Computed properties of Sc2InAlN4 (C2/m)

The starting structure is that of ScN (Fm-3m), with 1/4 of the Sc replaced by Al and 1/4 of the Sc replaced by In in one ordered arrangement.

Method
The geometry is from PBE (VASP, 520 eV cutoff) under symmetry constraints. Values from the machine-learned potential PET-OMAD-S follow a separate relaxation.

Computing times, on virtual CPUs of a shared server
Method | k-points | One run
PBE (VASP) | 8×8×5 | 4.1 min on 1 CPU
PET-OMAD-S | n/a | under 1 s on 1 CPU
One run is the wall time to compute the 8-atom cell from scratch, at fixed geometry with those k-points, plus any analysis of its bands, orbitals and charges, which differs between methods.

In PBE, the valence edge lies off the points of symmetry and was only roughly located, which at times puts the hole mass 10% or more off.

Structure
{"space_group": "C2/m (No. 12)", "abc_angstrom": [10.353, 3.18, 5.527], "angles": [90, 100.64, 90], "sites": [["N", "4i", 0.1275, 0, 0.8544], ["N", "4i", 0.3816, 0, 0.6102], ["Al", "2c", 0, 0, 0.5], ["Sc", "4i", 0.2498, 0, 0.2538], ["In", "2b", 0, 0.5, 0]]}

Sc has 6 N at 2.18 to 2.33 Å; Al has 6 N at 2.15 to 2.16 Å; In has 6 N at 2.27 to 2.30 Å.

Properties
Band gap (eV): PBE gives 1.59
Formation energy (eV/atom): PBE gives −1.077, PET-OMAD-S gives −1.261
Volume per atom (Å³): PBE gives 11.18, PET-OMAD-S gives 10.81
Mean static permittivity: PBE gives 49.0
Bulk modulus (GPa): PBE gives 193, PET-OMAD-S gives 204
Harmonic-mean hole mass (m_e): PBE gives 0.66
Long-wavelength refractive index: PBE gives 2.91
Shear modulus (GPa): PBE gives 117, PET-OMAD-S gives 120
Debye temperature from elasticity (K): PBE gives 692, PET-OMAD-S gives 696
Highest TO phonon at Γ (cm⁻¹): PBE gives 635, PET-OMAD-S gives 648

In PBE the gap is indirect; the valence edge is mainly N p; the conduction edge is mainly Sc d.

Stability
At 0 K, PBE finds no imaginary vibration at the zone centre.